BaSrMgGa2P4 (Cm)

This crystal was built from Sr2MgGa2As4 (C2/m) by replacing 50% of the Sr by Ba in an ordered pattern, then replacing As by P.

How was it computed?
r2SCAN: meta-GGA DFT (VASP), gave the structure
HSE06: hybrid DFT (VASP), at the r2SCAN geometry
PBEsol: plane-wave DFT (VASP), relaxed for itself
SevenNet-l3i5: machine-learned potential, relaxed for itself

Computing times, on virtual CPUs of a shared Intel Xeon server
Method | k-points | One run
r2SCAN (VASP) | 7×5×7 | 4.3 min on 6 CPUs
PBEsol (VASP) | 7×5×7 | 4.6 min on 2 CPUs
mBEEF (VASP) | 7×5×7 | 18 min on 2 CPUs
HSE06 (VASP) | 4×3×4 | 11 min on 16 CPUs
SevenNet-l3i5 | n/a | under 1 s on 1 CPU
One run is the wall time to compute the 9-atom cell from scratch, at fixed geometry with those k-points, plus any analysis of its bands, orbitals and charges, which differs between methods.

The formation energy's elemental references include orthorhombic P.

Where are the atoms?
data_BaSrMgGa2P4
_symmetry_space_group_name_H-M 'Cm'
_symmetry_Int_Tables_number 8
_cell_length_a 15.427
_cell_length_b 3.907
_cell_length_c 7.247
_cell_angle_alpha 90
_cell_angle_beta 108.88
_cell_angle_gamma 90
loop_
_atom_site_label
_atom_site_fract_x
_atom_site_fract_y
_atom_site_fract_z
Mg1 0.008 0 0.0052
Ga1 0.667 0 0.9878
Ga2 0.3345 0 0.0107
P1 0.7814 0 0.81
P2 0.2111 0 0.1931
P3 0.5225 0 0.762
P4 0.4807 0 0.2327
Ba1 0.8756 0 0.4573
Sr1 0.1192 0 0.5412

What is known of its stability?
At 0 K, SevenNet-l3i5 finds no imaginary vibration in a supercell of 18 atoms.

What does the calculation predict?
Property | Method and value
Band gap (eV) | r2SCAN gives 0.50, HSE06 gives 0.89, PBEsol gives 0.10
Formation energy (eV/atom) | r2SCAN gives −0.859, PBEsol gives −0.737, SevenNet-l3i5 gives −0.737
Volume per atom (Å³) | r2SCAN gives 22.96, PBEsol gives 22.23, SevenNet-l3i5 gives 23.31
Bulk modulus (GPa) | SevenNet-l3i5 gives 47
Harmonic-mean electron mass (m_e) | r2SCAN gives 0.330

In r2SCAN the gap is indirect; the valence edge is mainly P p.